Relaxed structures: PbHgTe2

In PbHgTe2, every Te atom was replaced by S or Se. Each began in the structure of PbHgTe2, and the atoms and the lattice relaxed within its symmetry.

PbHgTe2 (R3m), relaxed in PBE+D3(BJ) (VASP):
{"group": "R3m", "cell": {"a": 4.573, "c": 24.877}, "sites": [["Hg", "3a", 0, 0, 0.1246], ["Pb", "3a", 0, 0, 0.0024], ["Te", "3a", 0, 0, 0.6074], ["Te", "3a", 0, 0, 0.8233]]}

PbHgTe2 (R3m), relaxed in PBE+D3 (CP2K):
{"group": "R3m", "cell": {"a": 4.596, "c": 25.266}, "sites": [["Hg", "3a", 0, 0, 0.123], ["Pb", "3a", 0, 0, 0.0031], ["Te", "3a", 0, 0, 0.6096], ["Te", "3a", 0, 0, 0.822]]}

PbHgS2 (R3m), unstable to distortion according to a learned potential, relaxed in PBE+D3(BJ) (VASP):
{"group": "R3m", "cell": {"a": 3.965, "c": 20.594}, "sites": [["Hg", "3a", 0, 0, 0.1833], ["Pb", "3a", 0, 0, 0.0139], ["S", "3a", 0, 0, 0.5892], ["S", "3a", 0, 0, 0.7713]]}

PbHgS2 (R3m), unstable to distortion according to a learned potential, relaxed in PBE+D3 (CP2K):
{"group": "R3m", "cell": {"a": 4.003, "c": 20.757}, "sites": [["Hg", "3a", 0, 0, 0.8126], ["Pb", "3a", 0, 0, 0.9832], ["S", "3a", 0, 0, 0.2319], ["S", "3a", 0, 0, 0.4146]]}

PbHgSe2 (R3m), unstable to distortion according to a learned potential, relaxed in PBE+D3 (CP2K):
{"group": "R3m", "cell": {"a": 4.352, "c": 23.644}, "sites": [["Hg", "3a", 0, 0, 0.8717], ["Pb", "3a", 0, 0, 0.0012], ["Se", "3a", 0, 0, 0.1774], ["Se", "3a", 0, 0, 0.392]]}

PbHgSe2 (R3m), held on the lattice of PbHgTe2, relaxed in PBE+D3(BJ) (VASP):
{"group": "R3m", "cell": {"a": 4.573, "c": 24.877}, "sites": [["Hg", "3a", 0, 0, 0.1345], ["Pb", "3a", 0, 0, 0.996], ["Se", "3a", 0, 0, 0.6116], ["Se", "3a", 0, 0, 0.8156]]}

PbHgSe2 (R3m), held on the lattice of PbHgTe2, relaxed in PBE+D3 (CP2K):
{"group": "R3m", "cell": {"a": 4.595, "c": 25.272}, "sites": [["Hg", "3a", 0, 0, 0.135], ["Pb", "3a", 0, 0, 0.9948], ["Se", "3a", 0, 0, 0.6115], ["Se", "3a", 0, 0, 0.8164]]}
